Relaxed structures: InAl3P4

In InAl3P4, one In atom in 4 was replaced by Ti, Cd or Tl. All runs used one cell of 32 atoms, in which the atoms and the lattice relaxed.

Ti substituting for In in InAl3P4 (R3m), 1 in 4, spin-polarized, relaxed in r2SCAN (our DFT code):
{"group": "R3m", "cell": {"a": 7.851, "c": 38.808}, "sites": [["Al", "3a", 0, 0, 0.2526], ["Al", "3a", 0, 0, 0.7476], ["Al", "3a", 0, 0, 0.9997], ["Al", "9b", 0.0001, 0.5, 0], ["Al", "9b", 0.0008, 0.5004, 0.2525], ["Al", "9b", 0.1672, 0.3345, 0.0809], ["In", "9b", 0.0011, 0.5005, 0.4995], ["P", "3a", 0, 0, 0.1921], ["P", "3a", 0, 0, 0.4345], ["P", "3a", 0, 0, 0.6865], ["P", "3a", 0, 0, 0.9384], ["P", "9b", 0.0001, 0.5001, 0.9389], ["P", "9b", 0.0004, 0.5002, 0.6864], ["P", "9b", 0.0156, 0.5078, 0.1915], ["P", "9b", 0.1668, 0.3335, 0.767], ["Ti", "3a", 0, 0, 0.4985]]}

Ti substituting for In in InAl3P4 (R3m), 1 in 4, spin-polarized, relaxed in PBEsol (our DFT code):
{"group": "R3m", "cell": {"a": 7.826, "c": 38.692}, "sites": [["Al", "3a", 0, 0, 0.2526], ["Al", "3a", 0, 0, 0.7478], ["Al", "3a", 0, 0, 0.9997], ["Al", "9b", 0.0001, 0.5, 0.0001], ["Al", "9b", 0.0014, 0.5007, 0.2524], ["Al", "9b", 0.1667, 0.3335, 0.081], ["In", "9b", 0.0018, 0.5009, 0.4996], ["P", "3a", 0, 0, 0.192], ["P", "3a", 0, 0, 0.4344], ["P", "3a", 0, 0, 0.6865], ["P", "3a", 0, 0, 0.9381], ["P", "9b", 0.0001, 0.5001, 0.9389], ["P", "9b", 0.0006, 0.5003, 0.6864], ["P", "9b", 0.0196, 0.5098, 0.1914], ["P", "9b", 0.1667, 0.3335, 0.7672], ["Ti", "3a", 0, 0, 0.4977]]}

Ti substituting for In in InAl3P4 (R3m), 1 in 4, spin-polarized, relaxed in LDA (CP2K):
{"group": "R3m", "cell": {"a": 7.767, "c": 38.421}, "sites": [["Al", "3a", 0, 0, 0.2526], ["Al", "3a", 0, 0, 0.7478], ["Al", "3a", 0, 0, 0.9997], ["Al", "9b", 0.0001, 0.5001, 0.0001], ["Al", "9b", 0.0014, 0.5007, 0.2525], ["Al", "9b", 0.1667, 0.3334, 0.081], ["In", "9b", 0.0021, 0.501, 0.4995], ["P", "3a", 0, 0, 0.1921], ["P", "3a", 0, 0, 0.4343], ["P", "3a", 0, 0, 0.6866], ["P", "3a", 0, 0, 0.9381], ["P", "9b", 0.0001, 0.5001, 0.9389], ["P", "9b", 0.0006, 0.5003, 0.6864], ["P", "9b", 0.0207, 0.5104, 0.1915], ["P", "9b", 0.1667, 0.3335, 0.7672], ["Ti", "3a", 0, 0, 0.4975]]}

Cd substituting for In in InAl3P4 (R3m), 1 in 4, spin-polarized, relaxed in r2SCAN (our DFT code):
{"group": "R3m", "cell": {"a": 7.852, "c": 39.007}, "sites": [["Al", "3a", 0, 0, 0.2471], ["Al", "3a", 0, 0, 0.5001], ["Al", "3a", 0, 0, 0.7524], ["Al", "9b", 0.0007, 0.5004, 0.2472], ["Al", "9b", 0.0017, 0.5008, 0.7528], ["Al", "9b", 0.1668, 0.3336, 0.8332], ["Cd", "3a", 0, 0, 0.0036], ["In", "9b", 0.1676, 0.3351, 0.3342], ["P", "3a", 0, 0, 0.0677], ["P", "3a", 0, 0, 0.3078], ["P", "3a", 0, 0, 0.5608], ["P", "3a", 0, 0, 0.8134], ["P", "9b", 0.0001, 0.5, 0.5609], ["P", "9b", 0.0004, 0.5002, 0.0662], ["P", "9b", 0.1672, 0.3344, 0.147], ["P", "9b", 0.1685, 0.337, 0.6409]]}

Cd substituting for In in InAl3P4 (R3m), 1 in 4, spin-polarized, relaxed in PBEsol (our DFT code):
{"group": "R3m", "cell": {"a": 7.834, "c": 38.881}, "sites": [["Al", "3a", 0, 0, 0.0002], ["Al", "3a", 0, 0, 0.2522], ["Al", "3a", 0, 0, 0.7472], ["Al", "9b", 0.0006, 0.5003, 0.7473], ["Al", "9b", 0.0016, 0.5008, 0.2526], ["Al", "9b", 0.1668, 0.3336, 0.3332], ["Cd", "3a", 0, 0, 0.5036], ["In", "9b", 0.1679, 0.3357, 0.8341], ["P", "3a", 0, 0, 0.061], ["P", "3a", 0, 0, 0.3134], ["P", "3a", 0, 0, 0.5674], ["P", "3a", 0, 0, 0.808], ["P", "9b", 0.0001, 0.5001, 0.0609], ["P", "9b", 0.0004, 0.5002, 0.5661], ["P", "9b", 0.1672, 0.3345, 0.647], ["P", "9b", 0.1694, 0.3388, 0.1411]]}

Cd substituting for In in InAl3P4 (R3m), 1 in 4, spin-polarized, relaxed in LDA (CP2K):
{"group": "R3m", "cell": {"a": 7.778, "c": 38.607}, "sites": [["Al", "3a", 0, 0, 0.2477], ["Al", "3a", 0, 0, 0.4999], ["Al", "3a", 0, 0, 0.7528], ["Al", "9b", 0.0003, 0.5001, 0.5002], ["Al", "9b", 0.167, 0.3341, 0.086], ["Al", "9b", 0.1675, 0.3351, 0.5807], ["Cd", "3a", 0, 0, 0.9965], ["In", "9b", 0.0023, 0.5011, 0.9991], ["P", "3a", 0, 0, 0.1866], ["P", "3a", 0, 0, 0.4391], ["P", "3a", 0, 0, 0.6921], ["P", "3a", 0, 0, 0.9326], ["P", "9b", 0.0011, 0.5006, 0.1864], ["P", "9b", 0.0049, 0.5024, 0.6923], ["P", "9b", 0.1668, 0.3335, 0.7724], ["P", "9b", 0.1669, 0.3338, 0.2671]]}

Tl substituting for In in InAl3P4 (R3m), 1 in 4, relaxed in r2SCAN (our DFT code):
{"group": "R3m", "cell": {"a": 7.902, "c": 38.797}, "sites": [["Al", "3a", 0, 0, 0], ["Al", "3a", 0, 0, 0.2524], ["Al", "3a", 0, 0, 0.7474], ["Al", "9b", 0, 0.5, 0], ["Al", "9b", 0.0002, 0.5001, 0.7472], ["Al", "9b", 0.1671, 0.3343, 0.5859], ["In", "9b", 0.0004, 0.5002, 0.5005], ["P", "3a", 0, 0, 0.0611], ["P", "3a", 0, 0, 0.3137], ["P", "3a", 0, 0, 0.5676], ["P", "3a", 0, 0, 0.8082], ["P", "9b", 0.0043, 0.5021, 0.8078], ["P", "9b", 0.1667, 0.3334, 0.8997], ["P", "9b", 0.1667, 0.3334, 0.3946], ["P", "9b", 0.1668, 0.3336, 0.6471], ["Tl", "3a", 0, 0, 0.5009]]}

Tl substituting for In in InAl3P4 (R3m), 1 in 4, relaxed in PBEsol (our DFT code):
{"group": "R3m", "cell": {"a": 7.886, "c": 38.666}, "sites": [["Al", "3a", 0, 0, 0], ["Al", "3a", 0, 0, 0.2526], ["Al", "3a", 0, 0, 0.7477], ["Al", "9b", 0.0009, 0.5004, 0.7475], ["Al", "9b", 0.1667, 0.3333, 0.3334], ["Al", "9b", 0.1668, 0.3336, 0.5861], ["In", "9b", 0.1669, 0.3337, 0.8328], ["P", "3a", 0, 0, 0.1917], ["P", "3a", 0, 0, 0.4325], ["P", "3a", 0, 0, 0.6863], ["P", "3a", 0, 0, 0.9388], ["P", "9b", 0, 0.5, 0.4337], ["P", "9b", 0.0001, 0.5, 0.9387], ["P", "9b", 0.0003, 0.5001, 0.6862], ["P", "9b", 0.1688, 0.3376, 0.5254], ["Tl", "3a", 0, 0, 0.4991]]}

Tl substituting for In in InAl3P4 (R3m), 1 in 4, relaxed in LDA (CP2K):
{"group": "R3m", "cell": {"a": 7.83, "c": 38.396}, "sites": [["Al", "3a", 0, 0, 0.2474], ["Al", "3a", 0, 0, 0.5], ["Al", "3a", 0, 0, 0.7523], ["Al", "9b", 0.0002, 0.5001, 0.2472], ["Al", "9b", 0.1667, 0.3333, 0.8333], ["Al", "9b", 0.1671, 0.3342, 0.0858], ["In", "9b", 0.0005, 0.5003, 0.0006], ["P", "3a", 0, 0, 0.0676], ["P", "3a", 0, 0, 0.3082], ["P", "3a", 0, 0, 0.5611], ["P", "3a", 0, 0, 0.8137], ["P", "9b", 0.0046, 0.5023, 0.3078], ["P", "9b", 0.1667, 0.3334, 0.3997], ["P", "9b", 0.1667, 0.3334, 0.8946], ["P", "9b", 0.1668, 0.3336, 0.1471], ["Tl", "3a", 0, 0, 0.0009]]}
